Relaxed structures from a DFT study of Rh on Ge's site in GeSi (F-43m)

They can include metastable forms and reference structures, such as a clean host or a free molecule. Learned potentials proposed many of the starting structures, and made any amorphous part.

A periodic cell (Ge63RhSi64, charge -2, atomic moments summing to 0.5 μB), relaxed in r2SCAN:
128
Lattice="-11.0936 0 11.0936 0 11.0936 11.0936 -11.0936 11.0936 0" pbc="T T T"
Si -9.693 9.703 4.148
Si -12.468 12.483 4.139
Si -4.156 4.152 4.156
Si -6.933 6.928 4.159
Ge -5.547 5.54 5.546
Ge -8.322 8.316 5.549
Ge -11.087 11.093 5.534
Ge -5.55 11.098 5.547
Ge -13.861 13.855 5.54
Si -6.937 4.151 6.935
Si -9.703 6.92 6.935
Si -4.16 6.928 6.933
Si -12.474 9.708 6.926
Si -6.932 9.702 6.932
Si -15.258 12.479 6.933
Si -9.707 12.482 6.928
Si -12.48 15.253 6.928
Ge -8.335 5.52 8.335
Ge -11.092 8.315 8.318
Ge -5.548 8.317 8.324
Ge -13.87 11.087 8.319
Ge -8.318 11.096 8.318
Ge -16.653 13.855 8.331
Ge -11.089 13.872 8.321
Ge -13.866 16.636 8.323
Si -9.72 4.113 9.718
Si -12.478 6.926 9.709
Si -6.935 6.92 9.704
Si -15.263 9.709 9.713
Si -9.705 9.706 9.704
Si -4.145 9.704 9.693
Si -18.057 12.478 9.719
Si -12.484 12.482 9.703
Si -6.928 12.482 9.706
Si -15.262 15.254 9.709
Si -9.709 15.27 9.709
Si -12.486 18.045 9.696
Rh -11.08 0.178 11.078
Ge -11.095 5.525 11.093
Ge -13.87 8.315 11.094
Ge -8.319 8.317 11.092
Ge -16.657 11.094 11.102
Ge -11.095 11.096 11.093
Ge -5.532 11.094 11.086
Ge -19.447 13.83 11.14
Ge -13.867 13.872 11.097
Ge -8.321 13.873 11.089
Ge -16.634 16.65 11.107
Ge -11.093 16.665 11.093
Ge -13.811 19.471 11.105
Si -12.31 20.939 12.315
Si -12.469 4.112 12.469
Si -15.254 6.922 12.483
Si -9.709 6.925 12.475
Si -18.046 9.701 12.489
Si -12.482 9.704 12.48
Si -6.925 9.709 12.473
Si -20.805 12.389 12.518
Si -15.259 12.482 12.48
Si -9.703 12.482 12.481
Si -4.135 12.484 12.466
Si -18.028 15.252 12.475
Si -12.476 15.268 12.476
Si -6.927 15.254 12.479
Si -9.696 18.045 12.487
Si -15.227 18.062 12.458
Ge -13.852 5.521 13.85
Ge -11.104 19.469 13.814
Ge -13.798 22.175 13.798
Ge -16.64 8.319 13.863
Ge -11.094 8.315 13.867
Ge -19.373 11.115 13.909
Ge -13.87 11.096 13.868
Ge -8.319 11.088 13.868
Ge -22.139 13.854 13.866
Ge -16.635 13.883 13.871
Ge -11.096 13.872 13.865
Ge -5.538 13.855 13.858
Ge -19.409 16.643 13.871
Ge -8.323 16.636 13.864
Ge -13.86 16.669 13.858
Ge -16.623 19.425 13.866
Si -15.246 15.278 15.244
Si -12.462 18.062 15.227
Si -15.224 20.831 15.223
Si -12.484 6.921 15.251
Si -15.256 9.704 15.255
Si -9.714 9.709 15.26
Si -18.004 12.494 15.275
Si -12.48 12.482 15.255
Si -6.933 12.479 15.256
Si -20.803 15.269 15.266
Si -9.709 15.254 15.259
Si -18.025 18.043 15.25
Ge -13.864 8.319 16.638
Ge -19.409 13.882 16.645
Ge -13.872 13.882 16.631
Ge -8.331 13.855 16.649
Ge -16.642 16.654 16.64
Ge -11.106 16.653 16.631
Ge -13.867 19.426 16.623
Ge -16.641 22.179 16.639
Ge -8.32 8.328 16.651
Ge -11.102 11.094 16.653
Ge -22.178 16.655 16.653
Si -12.49 9.702 18.041
Si -15.277 12.495 18.001
Si -18.034 15.273 18.034
Si -12.479 15.256 18.022
Si -15.252 18.044 18.023
Si -20.818 18.054 18.044
Si -9.719 12.479 18.053
Si -18.053 20.824 18.052
Ge -13.91 11.116 19.368
Ge -11.141 13.836 19.437
Ge -16.645 13.882 19.409
Ge -13.873 16.644 19.407
Ge -19.419 16.666 19.417
Ge -16.653 19.422 19.412
Ge -22.168 19.454 19.452
Ge -19.478 22.166 19.474
Si -12.513 12.39 20.792
Si -15.264 15.268 20.802
Si -18.047 18.055 20.816
Si -20.957 20.902 20.949
Ge -13.86 13.851 22.136
Ge -16.653 16.655 22.176
Ge -19.457 19.456 22.165

A periodic cell (Ge63RhSi64, atomic moments summing to 0.5 μB), relaxed in r2SCAN:
128
Lattice="-11.0936 0 11.0936 0 11.0936 11.0936 -11.0936 11.0936 0" pbc="T T T"
Ge -5.553 5.554 0
Ge -8.351 8.357 0.01
Ge -2.744 0.004 2.744
Ge -5.542 2.77 2.771
Ge -8.316 5.545 2.774
Ge -2.769 5.537 2.769
Ge -11.088 8.336 2.759
Ge -5.54 8.315 2.775
Ge -8.306 11.092 2.785
Si -4.159 4.158 4.159
Si -6.933 6.934 4.16
Si -9.702 9.705 4.16
Si -12.472 12.478 4.156
Ge -5.548 0.004 5.548
Ge -8.316 2.774 5.545
Ge -2.771 2.771 5.542
Ge -5.545 5.549 5.546
Ge -11.091 5.552 5.541
Ge -13.867 8.325 5.543
Ge -2.774 8.315 5.541
Ge -11.088 11.093 5.547
Ge -5.548 11.088 5.544
Ge 0.001 5.554 5.552
Ge -8.319 8.318 5.55
Si -6.932 4.161 6.933
Si -9.708 6.931 6.935
Si -4.159 6.934 6.935
Si -12.477 9.707 6.932
Si -6.936 9.707 6.936
Si -15.248 12.478 6.933
Si -9.706 12.484 6.935
Si -12.478 15.252 6.931
Ge -5.544 2.773 8.316
Ge -13.867 5.548 8.318
Ge -8.323 5.542 8.323
Ge -2.773 5.545 8.318
Ge -16.647 8.327 8.321
Ge -11.094 8.32 8.321
Ge -5.55 8.319 8.32
Ge -13.865 11.091 8.322
Ge -8.322 11.095 8.322
Ge -11.092 13.871 8.323
Ge -8.353 0.014 8.354
Ge -0.009 8.359 8.354
Si -9.709 4.151 9.709
Si -12.479 6.931 9.707
Si -6.934 6.931 9.708
Si -15.255 9.707 9.709
Si -9.707 9.706 9.708
Si -4.159 9.706 9.702
Si -18.022 12.484 9.71
Si -12.48 12.482 9.706
Si -6.935 12.483 9.706
Si -15.253 15.254 9.708
Si -9.708 15.262 9.709
Si -12.485 18.032 9.705
Rh -11.123 0.071 11.12
Ge -11.093 5.541 11.093
Ge -5.542 5.552 11.093
Ge -13.866 8.319 11.093
Ge -8.32 8.32 11.095
Ge -2.76 8.336 11.09
Ge -16.64 11.094 11.099
Ge -11.093 11.096 11.093
Ge -5.546 11.094 11.088
Ge -19.415 13.861 11.094
Ge -13.864 13.871 11.095
Ge -8.322 13.871 11.092
Ge -11.094 16.652 11.094
Si -20.793 12.423 12.449
Si -12.408 20.841 12.406
Si -12.475 4.147 12.474
Si -15.249 6.929 12.479
Si -9.707 6.93 12.479
Si -18.023 9.705 12.488
Si -12.478 9.706 12.478
Si -6.931 9.708 12.477
Si -15.252 12.483 12.48
Si -9.706 12.482 12.48
Si -4.156 12.478 12.473
Si -18.023 15.258 12.48
Si -12.478 15.261 12.479
Si -6.931 15.252 12.478
Si -15.247 18.038 12.48
Si -9.703 18.03 12.485
Ge -22.178 13.845 13.846
Ge -11.092 8.319 13.865
Ge -5.543 8.325 13.867
Ge -13.865 11.095 13.864
Ge -8.322 11.091 13.865
Ge -16.638 13.874 13.865
Ge -11.094 13.871 13.864
Ge -19.411 16.64 13.867
Ge -13.866 16.649 13.865
Si -12.478 6.929 15.249
Si -15.25 9.707 15.25
Si -12.48 12.483 15.25
Si -6.934 12.478 15.249
Si -20.799 15.252 15.249
Si -12.48 18.038 15.246
Si -15.242 20.807 15.242
Si -9.71 9.708 15.255
Si -18.019 12.492 15.26
Si -15.252 15.261 15.252
Si -9.706 15.254 15.252
Si -18.029 18.034 15.257
Ge -8.323 8.328 16.648
Ge -11.099 11.095 16.64
Ge -19.413 13.873 16.642
Ge -13.866 13.873 16.637
Ge -16.641 16.646 16.639
Si -12.487 9.706 18.024
Si -15.264 12.492 18.015
Si -9.709 12.483 18.023
Si -18.031 15.265 18.029
Si -12.482 15.257 18.023
Si -20.806 18.05 18.045
Si -15.257 18.032 18.027
Si -18.043 20.812 18.044
Ge -13.882 11.094 19.396
Ge -16.644 13.873 19.412
Ge -11.094 13.858 19.416
Ge -19.418 16.654 19.418
Si -12.457 12.425 20.793
Si -15.252 15.253 20.797
Si -18.044 18.05 20.805
Si -20.897 20.899 20.901
Ge -13.85 13.847 22.178

A periodic cell (Ge26RhSi27, atomic moments summing to 0.5 μB), relaxed in r2SCAN:
54
Lattice="-8.3202 0 8.3202 0 8.3202 8.3202 -8.3202 8.3202 0" pbc="T T T"
Ge -2.767 0.031 2.758
Ge -5.551 2.784 2.767
Ge -8.325 5.576 2.755
Ge -5.521 8.313 2.799
Ge -8.315 11.058 2.757
Si -4.163 4.169 4.153
Si -6.935 6.937 4.165
Si -9.712 9.719 4.167
Ge -2.777 2.789 5.544
Ge -8.326 8.323 5.546
Ge -2.807 8.318 5.51
Ge -5.553 11.097 5.545
Ge -5.56 0.031 5.551
Ge -5.56 5.532 5.551
Si -6.949 4.135 6.934
Si -9.705 6.934 6.933
Si -4.171 6.939 6.923
Si -12.472 9.717 6.929
Si -6.941 9.716 6.934
Si -9.712 12.497 6.926
Rh -8.328 0.084 8.311
Ge -8.323 5.535 8.315
Ge -13.888 5.578 8.319
Ge -2.754 5.583 8.311
Ge -11.091 8.323 8.313
Ge -5.555 8.32 8.313
Ge -13.886 11.058 8.318
Ge -8.323 11.113 8.315
Ge -2.766 11.065 8.301
Si -9.633 15.333 9.647
Si -9.699 4.133 9.692
Si -12.473 6.938 9.705
Si -6.941 6.934 9.697
Si -15.253 9.581 9.712
Si -9.704 9.716 9.697
Si -4.172 9.717 9.696
Si -12.484 12.478 9.703
Si -6.935 12.497 9.707
Ge -11.084 5.534 11.078
Ge -5.553 5.543 11.082
Ge -8.323 8.321 11.083
Ge -11.091 11.095 11.087
Si -9.712 6.938 12.468
Si -12.485 9.719 12.474
Si -6.941 9.719 12.466
Si -15.257 12.482 12.474
Si -9.707 12.484 12.475
Si -12.483 15.237 12.476
Ge -8.322 5.58 13.883
Ge -8.34 11.066 13.869
Ge -11.093 13.861 13.867
Si -9.723 9.608 15.227
Si -12.484 12.484 15.252
Si -15.317 15.334 15.323

A periodic cell (Ge26RhSi27, charge +1), relaxed in HSE06:
54
Lattice="-8.3202 0 8.3202 0 8.3202 8.3202 -8.3202 8.3202 0" pbc="T T T"
Ge -2.756 2.761 0.034
Ge -5.541 5.554 0.022
Ge -2.787 0.036 2.786
Ge -5.549 2.794 2.773
Ge -0.032 2.765 2.76
Ge -8.305 5.552 2.779
Ge -2.782 5.561 2.781
Si -4.159 4.171 4.16
Si -6.933 6.95 4.162
Si -9.709 9.714 4.178
Ge -5.534 0.036 5.534
Ge -2.771 2.793 5.547
Ge -5.541 5.561 5.536
Ge -0.021 5.554 5.539
Ge -8.289 2.761 5.565
Ge -11.082 5.538 5.559
Ge -8.321 8.322 5.551
Ge -5.549 11.085 5.55
Si -6.928 4.182 6.927
Si -9.701 6.937 6.937
Si -4.164 6.95 6.928
Si -12.46 9.713 6.93
Si -6.936 9.709 6.938
Si -9.7 12.482 6.938
Ge -5.559 2.765 8.284
Ge -8.32 5.547 8.322
Ge -2.779 5.554 8.296
Ge -11.088 8.319 8.318
Ge -5.549 8.321 8.321
Ge -8.321 11.092 8.321
Rh -8.315 16.57 8.325
Si -15.314 9.658 9.646
Si -9.712 4.181 9.713
Si -6.936 6.938 9.703
Si -12.477 6.952 9.71
Si -9.704 9.707 9.704
Si -4.178 9.716 9.71
Si -12.489 12.465 9.722
Si -6.94 12.483 9.702
Si -9.706 15.275 9.705
Ge -5.556 5.542 11.085
Ge -13.881 8.332 11.081
Ge -8.318 8.32 11.09
Ge -11.087 11.086 11.092
Si -9.711 6.952 12.478
Si -12.478 9.717 12.481
Si -6.931 9.715 12.463
Si -15.241 12.465 12.472
Si -9.714 12.463 12.493
Si -12.478 15.216 12.483
Ge -11.078 8.332 13.883
Si -12.47 12.463 15.244
Si -9.639 9.65 15.32
Si -15.256 15.276 15.255

A periodic cell (Ge26RhSi27, net moment 1 μB), relaxed in HSE06:
54
Lattice="-8.3202 0 8.3202 0 8.3202 8.3202 -8.3202 8.3202 0" pbc="T T T"
Ge -2.749 0.029 2.752
Ge -2.759 5.521 2.764
Ge -8.317 5.573 2.756
Ge -5.504 8.3 2.808
Ge -8.306 11.054 2.756
Si -4.154 4.153 4.156
Si -6.921 6.927 4.167
Si -9.694 9.711 4.171
Ge -2.802 8.305 5.509
Ge -5.542 11.09 5.547
Ge -5.561 0.029 5.562
Ge -5.547 5.521 5.551
Ge -8.312 8.307 5.551
Ge -11.081 11.098 5.55
Si -6.936 4.128 6.932
Si -9.698 6.923 6.936
Si -4.163 6.931 6.922
Si -12.461 9.71 6.936
Si -6.931 9.709 6.933
Si -9.697 12.494 6.932
Rh -8.323 0.101 8.311
Ge -8.315 5.518 8.317
Ge -13.88 5.574 8.319
Ge -2.743 5.58 8.313
Ge -11.082 8.307 8.322
Ge -5.547 8.308 8.315
Ge -13.88 11.05 8.323
Ge -8.312 11.098 8.319
Ge -2.759 11.06 8.302
Si -9.609 15.341 9.633
Si -9.698 4.128 9.697
Si -12.465 6.926 9.713
Si -6.932 6.922 9.699
Si -15.237 9.573 9.724
Si -9.698 9.71 9.701
Si -4.166 9.713 9.695
Si -12.473 12.478 9.703
Si -6.93 12.497 9.705
Ge -8.316 8.308 11.084
Ge -11.086 11.09 11.089
Ge -5.548 11.096 11.084
Ge -13.861 13.858 11.092
Si -9.708 6.93 12.469
Si -12.475 9.716 12.478
Si -6.938 9.714 12.465
Si -15.249 12.479 12.482
Si -9.703 12.484 12.471
Si -12.475 15.251 12.477
Ge -8.315 5.579 13.886
Ge -8.333 11.064 13.868
Ge -11.09 13.86 13.863
Si -9.724 9.609 15.219
Si -12.479 12.483 15.25
Si -15.324 15.341 15.34

A periodic cell (Ge26RhSi27, charge -1), relaxed in HSE06:
54
Lattice="-8.3202 0 8.3202 0 8.3202 8.3202 -8.3202 8.3202 0" pbc="T T T"
Ge -2.733 0.033 2.733
Ge -2.749 5.484 2.753
Ge -5.443 8.27 2.879
Si -4.159 4.137 4.16
Si -6.918 6.906 4.181
Si -9.691 9.717 4.17
Ge -2.862 8.275 5.456
Ge -5.589 0.033 5.586
Ge -5.565 5.483 5.572
Ge -8.312 8.304 5.554
Ge -11.079 11.093 5.564
Si -6.953 4.073 6.943
Si -9.696 6.915 6.943
Si -4.174 6.909 6.923
Si -6.937 9.716 6.941
Si -9.705 12.518 6.933
Si -12.474 9.715 6.951
Rh -8.324 0.296 8.321
Ge -8.32 5.49 8.321
Ge -11.087 8.302 8.328
Ge -5.55 8.304 8.315
Ge -8.317 11.117 8.323
Ge -11.036 13.938 8.343
Ge -13.89 11.022 8.379
Si -9.534 15.442 9.56
Si -9.693 4.072 9.691
Si -12.462 6.907 9.722
Si -6.942 6.916 9.697
Si -9.701 9.715 9.702
Si -4.163 9.721 9.686
Si -12.469 12.499 9.695
Si -6.931 12.526 9.709
Si -15.173 9.473 9.807
Ge -8.345 13.936 11.047
Ge -8.325 8.304 11.088
Ge -16.578 11.028 11.083
Ge -11.086 11.109 11.088
Ge -5.561 11.094 11.076
Ge -13.858 13.867 11.101
Si -9.718 6.909 12.464
Si -12.473 9.744 12.487
Si -6.952 9.723 12.473
Si -15.263 12.502 12.497
Si -9.699 12.514 12.457
Si -12.48 15.281 12.48
Ge -8.393 11.046 13.862
Ge -13.871 11.108 13.876
Ge -16.616 13.937 13.92
Ge -11.103 13.869 13.86
Si -9.79 9.527 15.149
Si -12.499 12.511 15.265
Si -15.412 15.445 15.418
Ge -11.084 11.039 16.568
Ge -13.919 13.941 16.615

A periodic cell (Ge26RhSi27, charge -2, net moment 1 μB), relaxed in HSE06:
54
Lattice="-8.3202 0 8.3202 0 8.3202 8.3202 -8.3202 8.3202 0" pbc="T T T"
Ge -11.008 8.317 2.694
Ge -5.494 8.31 2.821
Si -6.917 6.906 4.146
Si -9.684 9.713 4.147
Si -4.156 4.144 4.157
Ge -8.306 8.297 5.538
Ge -5.558 5.506 5.564
Ge -11.086 11.07 5.551
Si -6.937 4.084 6.936
Si -9.697 6.916 6.936
Si -4.14 6.909 6.92
Si -12.491 9.709 6.949
Si -6.927 9.704 6.931
Si -9.71 12.493 6.922
Rh -8.32 0.244 8.313
Ge -8.314 5.495 8.317
Ge -11.097 8.297 8.326
Ge -5.533 8.298 8.311
Ge -8.313 11.1 8.318
Ge -11.023 13.911 8.348
Ge -13.871 11.051 8.39
Si -9.484 15.379 9.512
Si -9.694 4.085 9.694
Si -12.491 6.907 9.714
Si -6.932 6.916 9.699
Si -9.703 9.705 9.704
Si -4.138 9.712 9.684
Si -12.458 12.504 9.693
Si -6.92 12.5 9.711
Si -15.217 9.56 9.756
Ge -8.347 13.904 11.038
Ge -11.072 5.505 11.071
Ge -8.322 8.299 11.097
Ge -16.564 11.059 11.092
Ge -11.091 11.098 11.095
Ge -5.546 11.072 11.082
Ge -13.845 13.867 11.105
Si -9.713 6.907 12.486
Si -12.473 9.708 12.479
Si -6.946 9.713 12.489
Si -15.256 12.504 12.495
Si -9.693 12.506 12.458
Si -12.473 15.302 12.478
Ge -11.133 8.312 13.816
Ge -13.856 11.098 13.862
Ge -8.389 11.063 13.857
Ge -16.606 13.904 13.919
Ge -11.103 13.865 13.851
Ge -13.941 16.635 13.94
Si -9.74 9.587 15.193
Si -12.493 12.506 15.262
Si -15.457 15.378 15.452
Ge -11.085 11.058 16.56
Ge -13.922 13.91 16.602

A periodic cell (Ge26RhSi27, charge -3), relaxed in HSE06:
54
Lattice="-8.3202 0 8.3202 0 8.3202 8.3202 -8.3202 8.3202 0" pbc="T T T"
Si -6.936 6.919 4.102
Si -9.698 9.706 4.114
Si -4.171 4.154 4.151
Ge -5.565 5.544 5.547
Ge -8.323 8.296 5.517
Ge -11.115 11.044 5.53
Ge -8.304 13.86 5.583
Si -6.939 4.117 6.923
Si -9.72 6.923 6.924
Si -4.118 6.919 6.915
Si -12.535 9.704 6.944
Si -6.934 9.694 6.919
Si -9.736 12.463 6.906
Rh -8.325 0.14 8.313
Ge -8.328 5.515 8.313
Ge -11.129 8.296 8.319
Ge -5.529 8.296 8.305
Ge -8.33 11.08 8.311
Ge -11.043 13.87 8.345
Ge -5.616 13.87 8.271
Ge -13.882 11.085 8.39
Si -9.462 15.28 9.466
Si -9.72 4.117 9.7
Si -12.547 6.919 9.704
Si -6.938 6.925 9.701
Si -15.31 9.645 9.676
Si -9.724 9.693 9.706
Si -4.126 9.704 9.682
Si -12.474 12.5 9.695
Si -6.927 12.468 9.713
Ge -8.363 13.861 11.038
Ge -10.985 16.59 10.973
Ge -11.101 5.543 11.072
Ge -8.335 8.296 11.109
Ge -13.897 8.37 11.069
Ge -5.548 11.049 11.09
Ge -16.578 11.094 11.089
Ge -11.118 11.083 11.104
Ge -13.853 13.866 11.106
Si -9.729 6.917 12.515
Si -12.489 9.664 12.473
Si -6.957 9.706 12.51
Si -15.262 12.498 12.485
Si -9.71 12.492 12.465
Si -12.486 15.32 12.475
Ge -13.857 11.083 13.845
Ge -11.122 13.859 13.842
Ge -11.083 8.37 13.873
Ge -8.399 11.083 13.863
Ge -13.993 16.588 13.973
Si -9.666 9.636 15.276
Si -12.498 12.493 15.256
Si -15.518 15.276 15.475
Ge -11.091 11.077 16.557

A periodic cell (Ge26RhSi27, charge -1), relaxed in HSE06:
54
Lattice="-8.3202 0 8.3202 0 8.3202 8.3202 -8.3202 8.3202 0" pbc="T T T"
Ge -5.54 2.76 2.78
Si -6.929 6.938 4.138
Si -9.699 9.713 4.149
Si -4.161 4.168 4.158
Ge -2.784 2.758 5.537
Ge -5.547 5.557 5.545
Ge -8.316 8.314 5.537
Ge -8.318 13.867 5.564
Si -6.931 4.162 6.93
Si -9.707 6.939 6.934
Si -4.138 6.938 6.926
Si -12.493 9.711 6.942
Si -6.93 9.705 6.932
Si -9.716 12.467 6.922
Rh -8.314 0.051 8.325
Ge -8.319 5.545 8.322
Ge -11.104 8.313 8.325
Ge -5.535 8.312 8.316
Ge -13.874 11.096 8.336
Ge -8.321 11.089 8.319
Ge -11.071 13.869 8.321
Ge -5.57 13.868 8.314
Si -9.587 15.272 9.592
Si -9.71 4.162 9.711
Si -12.507 6.94 9.71
Si -6.93 6.939 9.709
Si -15.294 9.668 9.677
Si -9.709 9.705 9.71
Si -4.148 9.711 9.7
Si -12.477 12.485 9.712
Si -6.927 12.471 9.715
Ge -11.042 16.636 11.044
Ge -11.098 5.559 11.091
Ge -8.323 8.314 11.104
Ge -13.881 8.355 11.083
Ge -16.624 11.099 11.091
Ge -11.098 11.089 11.102
Ge -13.859 13.869 11.1
Ge -8.327 13.867 11.075
Si -9.714 6.937 12.499
Si -12.478 9.694 12.482
Si -6.941 9.713 12.492
Si -15.247 12.485 12.484
Si -9.707 12.483 12.481
Si -12.476 15.269 12.484
Ge -11.078 8.354 13.88
Ge -13.858 11.089 13.863
Ge -8.337 11.092 13.876
Ge -11.095 13.865 13.866
Ge -13.918 16.636 13.917
Si -9.66 9.659 15.293
Si -12.478 12.482 15.254
Si -15.374 15.271 15.366
Ge -11.082 11.089 16.625

A periodic cell (Ge26RhSi27, charge +1), relaxed in DD-RSH-CAM:
54
Lattice="-8.3202 0 8.3202 0 8.3202 8.3202 -8.3202 8.3202 0" pbc="T T T"
Ge -2.747 2.753 0.032
Ge -5.544 5.553 0.019
Ge -0.028 2.758 2.75
Ge -2.78 0.042 2.779
Ge -5.548 2.79 2.773
Ge -8.308 5.554 2.778
Ge -2.78 5.56 2.779
Si -4.161 4.175 4.16
Si -6.928 6.953 4.154
Si -9.703 9.716 4.178
Ge -5.54 0.041 5.54
Ge -2.773 2.789 5.545
Ge -5.543 5.561 5.539
Ge -0.018 5.555 5.543
Ge -8.317 8.315 5.55
Ge -8.296 2.751 5.575
Ge -11.081 5.539 5.557
Ge -5.55 11.085 5.552
Si -6.931 4.181 6.927
Si -9.704 6.941 6.939
Si -4.16 6.955 6.924
Si -12.46 9.716 6.935
Si -6.938 9.709 6.937
Si -9.702 12.483 6.936
Ge -5.568 2.758 8.287
Ge -8.318 5.549 8.32
Ge -2.777 5.556 8.296
Ge -11.091 8.317 8.325
Ge -5.55 8.317 8.318
Ge -8.318 11.094 8.32
Rh -8.313 16.562 8.326
Si -15.326 9.648 9.633
Si -9.71 4.184 9.71
Si -6.937 6.941 9.705
Si -12.483 6.951 9.713
Si -9.701 9.711 9.703
Si -4.179 9.717 9.705
Si -12.489 12.464 9.718
Si -6.939 12.487 9.705
Si -9.699 15.282 9.696
Ge -5.556 5.54 11.085
Ge -13.883 8.34 11.075
Ge -8.322 8.318 11.092
Ge -11.088 11.083 11.093
Si -9.713 6.953 12.482
Si -12.479 9.716 12.483
Si -6.936 9.719 12.463
Si -15.245 12.465 12.47
Si -9.712 12.462 12.494
Si -12.478 15.224 12.481
Ge -11.071 8.339 13.888
Si -12.465 12.463 15.246
Si -9.627 9.636 15.336
Si -15.263 15.282 15.263

A periodic cell (Ge26RhSi27, net moment 1 μB), relaxed in DD-RSH-CAM:
54
Lattice="-8.3202 0 8.3202 0 8.3202 8.3202 -8.3202 8.3202 0" pbc="T T T"
Ge -2.748 0.029 2.751
Ge -2.758 5.52 2.764
Ge -8.319 5.577 2.753
Ge -5.508 8.304 2.805
Ge -8.302 11.05 2.753
Si -4.154 4.154 4.156
Si -6.92 6.927 4.165
Si -9.694 9.712 4.171
Ge -2.798 8.309 5.512
Ge -5.542 11.091 5.547
Ge -5.562 0.03 5.563
Ge -5.548 5.52 5.552
Ge -8.311 8.306 5.55
Ge -11.08 11.099 5.551
Si -6.936 4.126 6.932
Si -9.697 6.923 6.936
Si -4.162 6.931 6.921
Si -12.461 9.711 6.937
Si -6.931 9.709 6.934
Si -9.697 12.496 6.933
Rh -8.322 0.094 8.312
Ge -8.315 5.517 8.317
Ge -13.883 5.578 8.316
Ge -2.74 5.584 8.316
Ge -11.083 8.306 8.322
Ge -5.546 8.308 8.315
Ge -13.884 11.047 8.326
Ge -8.312 11.099 8.319
Si -9.605 15.349 9.628
Si -9.697 4.125 9.696
Si -12.467 6.927 9.713
Si -6.932 6.922 9.698
Si -15.246 9.564 9.715
Si -9.698 9.71 9.701
Si -4.165 9.714 9.694
Si -12.473 12.478 9.701
Si -6.931 12.5 9.704
Ge -8.316 8.307 11.085
Ge -11.086 11.09 11.09
Ge -5.549 11.097 11.083
Ge -13.861 13.857 11.091
Si -9.709 6.931 12.47
Si -12.475 9.716 12.478
Si -6.939 9.715 12.466
Si -15.251 12.479 12.482
Si -9.701 12.484 12.471
Si -12.475 15.252 12.477
Ge -8.313 5.582 13.889
Ge -8.337 11.06 13.872
Ge -11.089 13.859 13.863
Si -9.713 9.598 15.229
Si -12.478 12.483 15.253
Si -15.328 15.35 15.344
Ge -11.075 11.056 16.618

A periodic cell (Ge26RhSi27, charge -1), relaxed in DD-RSH-CAM:
54
Lattice="-8.3202 0 8.3202 0 8.3202 8.3202 -8.3202 8.3202 0" pbc="T T T"
Ge -2.732 0.032 2.732
Ge -2.746 5.481 2.751
Ge -5.442 8.271 2.88
Si -4.159 4.138 4.16
Si -6.918 6.905 4.18
Si -9.69 9.718 4.169
Ge -2.861 8.275 5.457
Ge -5.591 0.032 5.587
Ge -5.568 5.48 5.574
Ge -8.312 8.303 5.553
Ge -11.078 11.094 5.565
Si -6.955 4.067 6.944
Si -9.696 6.915 6.944
Si -4.175 6.908 6.922
Si -6.938 9.716 6.941
Si -9.705 12.521 6.933
Si -12.475 9.716 6.952
Rh -8.324 0.298 8.323
Ge -8.32 5.488 8.321
Ge -11.088 8.302 8.328
Ge -5.55 8.304 8.315
Ge -8.317 11.118 8.324
Ge -11.033 13.942 8.345
Ge -13.894 11.018 8.383
Si -9.532 15.452 9.554
Si -9.691 4.066 9.69
Si -12.462 6.905 9.722
Si -6.942 6.915 9.697
Si -9.701 9.716 9.701
Si -4.162 9.723 9.685
Si -12.469 12.499 9.693
Si -6.931 12.529 9.709
Si -15.176 9.464 9.801
Ge -8.349 13.942 11.042
Ge -8.325 8.304 11.089
Ge -16.573 11.024 11.079
Ge -11.084 11.11 11.088
Ge -5.562 11.095 11.075
Ge -13.858 13.866 11.102
Si -9.718 6.908 12.464
Si -12.472 9.746 12.487
Si -6.953 9.724 12.473
Si -15.265 12.503 12.497
Si -9.695 12.516 12.457
Si -12.481 15.283 12.48
Ge -8.399 11.041 13.866
Ge -13.871 11.11 13.877
Ge -16.613 13.942 13.924
Ge -11.103 13.868 13.859
Si -9.784 9.515 15.155
Si -12.499 12.511 15.269
Si -15.418 15.457 15.424
Ge -11.081 11.034 16.562
Ge -13.924 13.946 16.612

A periodic cell (Ge26RhSi27, charge -2, net moment 1 μB), relaxed in DD-RSH-CAM:
54
Lattice="-8.3202 0 8.3202 0 8.3202 8.3202 -8.3202 8.3202 0" pbc="T T T"
Ge -11.007 8.316 2.693
Ge -5.494 8.309 2.821
Si -6.918 6.905 4.145
Si -9.683 9.713 4.146
Si -4.156 4.145 4.157
Ge -8.306 8.296 5.537
Ge -5.56 5.505 5.566
Ge -11.086 11.07 5.551
Si -6.938 4.079 6.937
Si -9.697 6.916 6.936
Si -4.139 6.907 6.921
Si -6.927 9.706 6.931
Si -9.71 12.495 6.922
Si -12.492 9.709 6.95
Rh -8.32 0.248 8.312
Ge -8.314 5.494 8.317
Ge -11.097 8.296 8.326
Ge -5.532 8.297 8.31
Ge -8.313 11.101 8.318
Ge -13.874 11.047 8.395
Ge -11.018 13.915 8.351
Si -9.48 15.392 9.507
Si -9.693 4.08 9.694
Si -12.492 6.905 9.713
Si -6.933 6.916 9.699
Si -9.703 9.706 9.704
Si -4.138 9.713 9.683
Si -12.458 12.505 9.691
Si -6.92 12.502 9.711
Si -15.221 9.549 9.752
Ge -8.351 13.909 11.033
Ge -11.07 5.504 11.069
Ge -8.322 8.298 11.098
Ge -16.559 11.054 11.088
Ge -11.091 11.098 11.095
Ge -5.547 11.072 11.082
Ge -13.845 13.865 11.105
Si -9.712 6.906 12.487
Si -12.472 9.708 12.48
Si -6.947 9.714 12.489
Si -15.258 12.505 12.495
Si -9.691 12.507 12.458
Si -12.473 15.302 12.478
Ge -11.132 8.31 13.816
Ge -13.856 11.099 13.862
Ge -8.394 11.059 13.861
Ge -16.603 13.909 13.924
Ge -11.103 13.863 13.851
Ge -13.942 16.634 13.941
Si -9.736 9.577 15.197
Si -12.493 12.507 15.265
Si -15.461 15.39 15.456
Ge -11.081 11.053 16.555
Ge -13.928 13.915 16.598
